Relaxed structures: Pt2Sn3

One point defect at a time was put into Pt2Sn3: Sn vacancy (6-fold site); H interstitial; N interstitial. The perfect cell has 30 atoms. Its lattice was held, and the atoms relaxed.

A neutral Sn vacancy (6-fold site) in Pt2Sn3 (P63/mmc), 30-atom cell, relaxed in PBEsol:
{"group": "P-62m", "cell": {"a": 7.542, "c": 13.003}, "sites": [["Pt", "6i", 0, 0.3263, 0.1077], ["Pt", "6i", 0, 0.6446, 0.3934], ["Sn", "1a", 0, 0, 0], ["Sn", "2c", "1/3", "2/3", 0], ["Sn", "2d", "1/3", "2/3", 0.5], ["Sn", "6i", 0, 0.3087, 0.3282], ["Sn", "6i", 0, 0.6566, 0.1811]]}

A neutral H interstitial in Pt2Sn3 (P63/mmc), 30-atom cell, relaxed in PBEsol:
31
Lattice="6.5318 3.7711 0 6.5318 -3.7711 0 0 0 -13.0034" pbc="T T T"
Sn 2.248 1.226 -12.071
Sn 6.601 1.226 -12.071
Sn 10.957 1.204 -12.081
Pt 6.609 -1.307 -11.141
Pt 4.425 2.468 -11.089
Pt 8.772 2.464 -11.141
Sn 4.425 -0.077 -9.891
Sn 0.06 -0.007 -9.747
Sn 8.79 -0.007 -9.747
Pt 2.267 -1.189 -8.38
Pt 6.583 -1.189 -8.38
Pt 4.425 2.521 -8.268
H 4.425 0.944 -7.873
Sn 4.425 -2.462 -7.42
Sn 8.682 -2.475 -7.386
Sn 6.699 1.297 -7.386
Sn 2.274 -1.196 -5.546
Sn 6.575 -1.196 -5.546
Sn 10.957 -1.19 -5.5
Pt 4.425 -2.451 -4.599
Pt 8.765 -2.454 -4.621
Pt 6.616 1.317 -4.621
Sn 0.076 0.024 -3.225
Sn 4.425 0.03 -3.222
Sn 8.774 0.024 -3.225
Pt 2.256 1.253 -1.855
Pt 6.594 1.253 -1.855
Pt 4.425 -2.531 -1.849
Sn 2.247 -1.267 -0.92
Sn 6.603 -1.267 -0.92
Sn 4.425 2.5 -0.903

A neutral N interstitial in Pt2Sn3 (P63/mmc), 30-atom cell, relaxed in PBEsol:
31
Lattice="6.5318 3.7711 0 6.5318 -3.7711 0 0 0 -13.0034" pbc="T T T"
Sn 10.957 1.21 -12.09
Sn 2.219 1.275 -12.049
Sn 6.63 1.275 -12.049
Pt 2.283 -1.261 -11.117
Pt 6.566 -1.261 -11.117
Pt 4.425 2.486 -11.095
Sn 4.425 -0.041 -9.98
Sn 0.054 0.008 -9.741
Sn 8.795 0.008 -9.741
Pt 6.82 -1.34 -8.341
Pt 10.957 -0.942 -8.284
Pt 8.561 2.431 -8.341
N 4.425 0.597 -7.949
Sn 4.425 -2.249 -7.437
Sn 2.385 1.155 -7.362
Sn 6.464 1.155 -7.362
Sn 6.666 -1.268 -5.535
Sn 10.957 -1.068 -5.546
Sn 8.715 2.503 -5.535
Pt 4.425 -2.376 -4.596
Pt 2.32 1.281 -4.623
Pt 6.529 1.281 -4.623
Sn 0.072 0.032 -3.232
Sn 4.425 0.049 -3.234
Sn 8.777 0.032 -3.232
Pt 4.425 -2.517 -1.859
Pt 2.228 1.275 -1.852
Pt 6.621 1.275 -1.852
Sn 2.263 -1.238 -0.902
Sn 6.587 -1.238 -0.902
Sn 4.425 2.501 -0.904
